Relaxed structures: YSc2Al2N5

Hydrostatic pressure was applied to YSc2Al2N5. The atoms and the lattice relaxed at each pressure.

YSc2Al2N5 (R3m), at 1.5 GPa, relaxed in PBE (VASP):
{"group": "R3m", "cell": {"a": 3.141, "c": 38.091}, "sites": [["Al", "3a", 0, 0, 0.0018], ["Al", "3a", 0, 0, 0.7966], ["N", "3a", 0, 0, 0.1002], ["N", "3a", 0, 0, 0.3055], ["N", "3a", 0, 0, 0.4925], ["N", "3a", 0, 0, 0.6981], ["N", "3a", 0, 0, 0.9035], ["Sc", "3a", 0, 0, 0.3992], ["Sc", "3a", 0, 0, 0.6047], ["Y", "3a", 0, 0, 0.1979]]}

YSc2Al2N5 (R3m), at 3 GPa, relaxed in PBE (VASP):
{"group": "R3m", "cell": {"a": 3.133, "c": 38.004}, "sites": [["Al", "3a", 0, 0, 0.2034], ["Al", "3a", 0, 0, 0.9981], ["N", "3a", 0, 0, 0.0965], ["N", "3a", 0, 0, 0.302], ["N", "3a", 0, 0, 0.5075], ["N", "3a", 0, 0, 0.6944], ["N", "3a", 0, 0, 0.8998], ["Sc", "3a", 0, 0, 0.3953], ["Sc", "3a", 0, 0, 0.6008], ["Y", "3a", 0, 0, 0.8021]]}

YSc2Al2N5 (R3m), at 6 GPa, relaxed in PBE (VASP):
{"group": "R3m", "cell": {"a": 3.118, "c": 37.838}, "sites": [["Al", "3a", 0, 0, 0.0019], ["Al", "3a", 0, 0, 0.7966], ["N", "3a", 0, 0, 0.1002], ["N", "3a", 0, 0, 0.3056], ["N", "3a", 0, 0, 0.4924], ["N", "3a", 0, 0, 0.698], ["N", "3a", 0, 0, 0.9035], ["Sc", "3a", 0, 0, 0.3992], ["Sc", "3a", 0, 0, 0.6047], ["Y", "3a", 0, 0, 0.1979]]}
